Relaxed structures: IrNiGeSi

Films of IrNiGeSi with (110) faces were cut to different thicknesses. Each has the bulk's composition, and bare surfaces. Indices refer to the conventional cell of the ordered crystal (Pmm2). The in-plane lattice was held at the bulk's, and all atoms relaxed.

IrNiGeSi (Pmm2), relaxed in PBEsol (VASP):
{"group": "Pmm2", "cell": {"a": 2.945, "b": 3.542, "c": 5.021}, "sites": [["Ge", "1d", 0.5, 0.5, 0.8313], ["Ir", "1d", 0.5, 0.5, 0.3338], ["Ni", "1a", 0, 0, 0.6776], ["Si", "1a", 0, 0, 0.1572]]}

The (110) surface of IrNiGeSi (Pmm2), 4.5 Å film, relaxed in r2SCAN (VASP):
8
Lattice="5.0222 0 0 0 4.6241 0 0 0 15.264" pbc="T T F"
Si 4.228 2.942 6.413
Ge 0.847 0.629 6.483
Ni 1.596 2.942 6.493
Ir 3.373 0.629 6.65
Ir 3.373 2.942 8.614
Ni 1.596 0.629 8.771
Ge 0.847 2.942 8.781
Si 4.228 0.629 8.851

The (110) surface of IrNiGeSi (Pmm2), 4.5 Å film, relaxed in PBEsol (VASP):
8
Lattice="5.0212 0 0 0 4.6058 0 0 0 15.264" pbc="T T F"
Si 4.227 2.93 6.405
Ge 0.842 0.627 6.486
Ni 1.61 2.93 6.495
Ir 3.363 0.627 6.66
Ir 3.363 2.93 8.604
Ni 1.61 0.627 8.769
Ge 0.842 2.93 8.778
Si 4.227 0.627 8.859

The (110) surface of IrNiGeSi (Pmm2), 6.8 Å film, relaxed in r2SCAN (VASP):
12
Lattice="5.0222 0 0 0 4.6241 0 0 0 17.5279" pbc="T T F"
Ge 0.831 0.842 6.399
Si 4.193 3.154 6.414
Ni 1.568 3.154 6.461
Ir 3.347 0.842 6.693
Ni 1.615 0.839 8.764
Si 4.362 0.839 8.764
Ge 0.884 3.151 8.764
Ir 3.396 3.151 8.764
Ir 3.347 0.837 10.835
Ge 0.831 0.837 11.129
Ni 1.568 3.149 11.067
Si 4.193 3.149 11.114

The (110) surface of IrNiGeSi (Pmm2), 6.8 Å film, relaxed in PBEsol (VASP):
12
Lattice="5.0212 0 0 0 4.6058 0 0 0 17.5279" pbc="T T F"
Ge 0.828 0.838 6.407
Si 4.192 3.141 6.423
Ni 1.585 3.141 6.478
Ir 3.338 0.838 6.699
Ni 1.623 0.836 8.764
Si 4.363 0.836 8.764
Ge 0.873 3.139 8.764
Ir 3.382 3.139 8.764
Ir 3.338 0.833 10.829
Ni 1.585 3.137 11.05
Ge 0.828 0.834 11.121
Si 4.192 3.137 11.105

The (110) surface of IrNiGeSi (Pmm2), 9.1 Å film, relaxed in r2SCAN (VASP):
16
Lattice="5.0222 0 0 0 4.6241 0 0 0 19.7919" pbc="T T F"
Si 4.172 3.048 6.379
Ni 1.575 3.083 6.397
Ge 0.836 0.781 6.457
Ir 3.344 0.729 6.696
Ge 0.875 3.131 8.642
Ir 3.387 3.117 8.74
Si 4.291 0.827 8.822
Ni 1.608 0.816 8.86
Ni 1.608 3.594 10.932
Si 4.291 3.583 10.97
Ge 0.875 1.28 11.15
Ir 3.387 1.293 11.052
Ir 3.344 3.682 13.096
Ge 0.836 3.629 13.335
Ni 1.575 1.327 13.395
Si 4.172 1.362 13.413

The (110) surface of IrNiGeSi (Pmm2), 9.1 Å film, relaxed in PBEsol (VASP):
16
Lattice="5.0212 0 0 0 4.6058 0 0 0 19.7919" pbc="T T F"
Ni 1.595 3.047 6.41
Si 4.171 3.018 6.386
Ge 0.834 0.752 6.473
Ir 3.335 0.71 6.713
Ge 0.87 3.096 8.643
Ir 3.376 3.094 8.739
Si 4.288 0.812 8.835
Ni 1.617 0.792 8.873
Ni 1.617 3.601 10.918
Si 4.288 3.581 10.957
Ge 0.87 1.297 11.149
Ir 3.376 1.299 11.053
Ir 3.335 3.683 13.079
Ge 0.834 3.641 13.319
Ni 1.595 1.345 13.382
Si 4.171 1.375 13.406
